Relaxed structures: Ge7Si3

Hydrostatic pressure was applied to Ge7Si3. The atoms and the lattice relaxed at each pressure.

Ge7Si3 (R3m), at 0.5 GPa, relaxed in PBE (Quantum ESPRESSO):
{"group": "R3m", "cell": {"a": 3.994, "c": 48.867}, "sites": [["Ge", "3a", 0, 0, 0.1498], ["Ge", "3a", 0, 0, 0.2005], ["Ge", "3a", 0, 0, 0.3492], ["Ge", "3a", 0, 0, 0.5512], ["Ge", "3a", 0, 0, 0.6021], ["Ge", "3a", 0, 0, 0.7482], ["Ge", "3a", 0, 0, 0.7991], ["Si", "3a", 0, 0, 0.3988], ["Si", "3a", 0, 0, 0.9515], ["Si", "3a", 0, 0, 0.9997]]}

Ge7Si3 (R3m), at 1 GPa, relaxed in PBE (Quantum ESPRESSO):
{"group": "R3m", "cell": {"a": 3.985, "c": 48.752}, "sites": [["Ge", "3a", 0, 0, 0.2009], ["Ge", "3a", 0, 0, 0.2518], ["Ge", "3a", 0, 0, 0.3979], ["Ge", "3a", 0, 0, 0.4488], ["Ge", "3a", 0, 0, 0.6508], ["Ge", "3a", 0, 0, 0.7995], ["Ge", "3a", 0, 0, 0.8502], ["Si", "3a", 0, 0, 0.0003], ["Si", "3a", 0, 0, 0.0485], ["Si", "3a", 0, 0, 0.6012]]}

Ge7Si3 (R3m), at 2 GPa, relaxed in PBE (Quantum ESPRESSO):
{"group": "R3m", "cell": {"a": 3.967, "c": 48.534}, "sites": [["Ge", "3a", 0, 0, 0.201], ["Ge", "3a", 0, 0, 0.2518], ["Ge", "3a", 0, 0, 0.398], ["Ge", "3a", 0, 0, 0.4488], ["Ge", "3a", 0, 0, 0.6508], ["Ge", "3a", 0, 0, 0.7995], ["Ge", "3a", 0, 0, 0.8502], ["Si", "3a", 0, 0, 0.0003], ["Si", "3a", 0, 0, 0.0486], ["Si", "3a", 0, 0, 0.6012]]}
